Relaxed structures: CaSeO4

One point defect at a time was put into CaSeO4: O vacancy (site 1 of 4); Ca vacancy; Li interstitial. The perfect cell has 24 atoms. Its lattice was held, and the atoms relaxed.

CaSeO4 (P21/c), relaxed in PBEsol (our DFT code):
{"group": "P2_1/c", "cell": {"a": 6.677, "b": 7.078, "c": 8.289, "beta": 127.06}, "sites": [["Ca", "4e", 0.1899, 0.1483, 0.2793], ["O", "4e", 0.1169, 0.6534, 0.6051], ["O", "4e", 0.1738, 0.0001, 0.7432], ["O", "4e", 0.345, 0.6014, 0.0199], ["O", "4e", 0.3977, 0.2094, 0.1122], ["Se", "4e", 0.3095, 0.6619, 0.1945]]}

CaSeO4 (P21/c), relaxed in r2SCAN (VASP):
{"group": "P2_1/c", "cell": {"a": 6.705, "b": 7.097, "c": 8.333, "beta": 127.14}, "sites": [["Ca", "4e", 0.1861, 0.1494, 0.2784], ["O", "4e", 0.1188, 0.6542, 0.6069], ["O", "4e", 0.1771, 0.5004, 0.244], ["O", "4e", 0.3431, 0.6026, 0.02], ["O", "4e", 0.398, 0.2099, 0.1128], ["Se", "4e", 0.3109, 0.6623, 0.195]]}

A neutral O vacancy (site 1 of 4) in CaSeO4 (P21/c), 24-atom cell, relaxed in PBEsol (our DFT code):
23
Lattice="-6.6773 0 0.0039 -1.6859 0 -6.6132 0 -7.0783 0" pbc="T T T"
O -6.163 -2.886 -6.574
O -8.099 -1.122 -5.949
O -6.26 -5.612 -5.793
Se -7.194 -2.396 -5.365
Ca -3.91 -2.318 -5.338
O -4.068 -6.922 -4.854
O -1.639 -3.54 -4.942
Ca -1.776 -6.098 -4.684
Se -5.245 -5.82 -4.507
O -6.142 -1.936 -4.165
O -4.48 -4.465 -3.922
O -6.359 -6.253 -3.35
O -2.098 -0.915 -3.249
O -2.141 -5.128 -2.483
Se -3.182 -1.43 -2.024
Ca -6.689 -0.998 -1.864
O -4.336 -0.196 -1.789
O -6.711 -3.479 -1.709
Ca -4.409 -4.938 -1.357
Se -1.106 -4.658 -1.278
O -6.83 -5.884 -0.664
O -2.086 -1.278 -0.731
O -2.188 -4.213 -0.105

A neutral O vacancy (site 1 of 4) in CaSeO4 (P21/c), 24-atom cell, relaxed in r2SCAN (VASP):
23
Lattice="-6.7054 0 0.0113 -1.6856 0 -6.64 0 -7.0975 0" pbc="T T T"
O -6.186 -2.898 -6.573
O -8.125 -1.143 -5.957
O -6.278 -5.633 -5.816
Se -7.21 -2.404 -5.369
Ca -3.893 -2.307 -5.33
O -4.09 -6.927 -4.875
O -1.615 -3.553 -4.945
Ca -1.787 -6.102 -4.712
Se -5.265 -5.825 -4.531
O -6.169 -1.927 -4.17
O -4.499 -4.468 -3.957
O -6.362 -6.249 -3.36
O -2.13 -0.936 -3.269
O -2.147 -5.143 -2.483
Se -3.196 -1.447 -2.033
Ca -6.707 -1.005 -1.865
O -4.344 -0.213 -1.795
O -6.744 -3.501 -1.708
Ca -4.449 -4.941 -1.377
Se -1.115 -4.674 -1.279
O -6.87 -5.902 -0.664
O -2.102 -1.289 -0.746
O -2.177 -4.221 -0.1

A neutral Ca vacancy in CaSeO4 (P21/c), 24-atom cell, spin-polarized, relaxed in PBEsol (our DFT code):
23
Lattice="-6.6773 0 0.0039 -1.6859 0 -6.6132 0 -7.0783 0" pbc="T T T"
O -3.446 -4.317 -6.371
O -6.158 -3.109 -6.257
O -5.839 -5.826 -6.192
O -8.045 -1.124 -6.153
Se -7.297 -2.32 -5.339
Ca -4.015 -2.519 -5.036
O -3.954 -0.097 -4.834
Se -5.158 -6.07 -4.737
O -1.722 -3.315 -4.646
O -6.237 -1.704 -4.151
O -4.74 -4.681 -3.932
O -6.431 -6.622 -3.749
O -2.034 -0.765 -3.093
O -4.054 -2.492 -2.571
O -2.284 -4.837 -2.264
Se -3.2 -1.176 -2.009
Ca -6.665 -0.976 -1.849
O -4.375 -0.03 -1.806
O -6.704 -3.325 -1.643
Ca -4.522 -4.633 -1.526
Se -1.045 -4.57 -1.231
O -6.664 -5.835 -1.126
O -2.319 -1.49 -0.641

A neutral Ca vacancy in CaSeO4 (P21/c), 24-atom cell, spin-polarized, relaxed in r2SCAN (VASP):
23
Lattice="-6.7054 0 0.0113 -1.6856 0 -6.64 0 -7.0975 0" pbc="T T T"
O -5.582 -5.831 -6.339
O -6.278 -3.179 -6.314
O -3.145 -4.215 -6.239
O -8.246 -1.263 -6.18
Se -7.352 -2.36 -5.385
Ca -4.09 -2.434 -5.035
Se -5.132 -6.06 -4.815
O -3.99 -0.099 -4.684
O -1.732 -3.417 -4.625
O -6.345 -1.706 -4.226
O -4.814 -4.665 -3.977
O -6.542 -6.509 -3.897
O -2.019 -0.827 -3.044
O -4.077 -2.501 -2.602
O -2.282 -4.836 -2.056
Se -3.238 -1.187 -2.007
Ca -6.673 -0.966 -1.909
O -4.424 -0.042 -1.881
O -6.71 -3.342 -1.731
Ca -4.535 -4.664 -1.589
Se -0.951 -4.561 -1.174
O -6.643 -5.848 -1.088
O -2.468 -1.516 -0.591

A neutral Li interstitial in CaSeO4 (P21/c), 24-atom cell, spin-polarized, relaxed in PBEsol (our DFT code):
25
Lattice="-6.6773 0 0.0039 -1.6859 0 -6.6132 0 -7.0783 0" pbc="T T T"
O -8.015 -0.924 -5.929
O -6.565 -5.125 -5.709
Se -7.309 -2.329 -5.458
O -1.848 -3.401 -5.125
Ca -4.073 -2.507 -5.127
Se -5.265 -6.042 -4.791
Ca -1.884 -6.079 -4.74
O -3.97 -0.18 -4.596
O -6.318 -2.246 -4.113
O -4.533 -4.677 -4.007
Li -6.429 -4.126 -3.623
O -6.37 -6.401 -3.522
O -1.869 -0.721 -3.072
O -2.094 -4.94 -2.639
O -3.934 -2.413 -2.621
Se -3.026 -1.171 -1.972
Ca -6.432 -1.011 -1.924
O -6.62 -3.666 -1.69
O -4.111 -7.069 -1.532
Ca -4.322 -4.634 -1.393
Se -1.148 -4.763 -1.3
O -0.366 -6.101 -0.748
O -2.051 -1.624 -0.718
O -2.239 -4.346 -0.131
O -4.554 -2.657 -0.057

A neutral Li interstitial in CaSeO4 (P21/c), 24-atom cell, spin-polarized, relaxed in r2SCAN (VASP):
25
Lattice="-6.7054 0 0.0113 -1.6856 0 -6.64 0 -7.0975 0" pbc="T T T"
O -8.04 -0.917 -5.924
O -6.582 -5.118 -5.7
Se -7.336 -2.324 -5.469
O -1.841 -3.398 -5.146
Ca -4.079 -2.522 -5.14
Se -5.295 -6.07 -4.804
Ca -1.915 -6.072 -4.761
O -4 -0.179 -4.603
O -6.338 -2.263 -4.132
O -4.547 -4.711 -4.032
Li -6.447 -4.141 -3.653
O -6.385 -6.421 -3.53
O -1.88 -0.733 -3.078
O -2.102 -4.962 -2.642
O -3.936 -2.419 -2.615
Se -3.026 -1.179 -1.972
Ca -6.434 -1.034 -1.914
O -6.662 -3.676 -1.713
O -4.107 -7.096 -1.534
Ca -4.348 -4.653 -1.4
Se -1.151 -4.773 -1.313
O -0.357 -6.101 -0.762
O -2.057 -1.629 -0.715
O -2.231 -4.355 -0.14
O -4.608 -2.648 -0.061
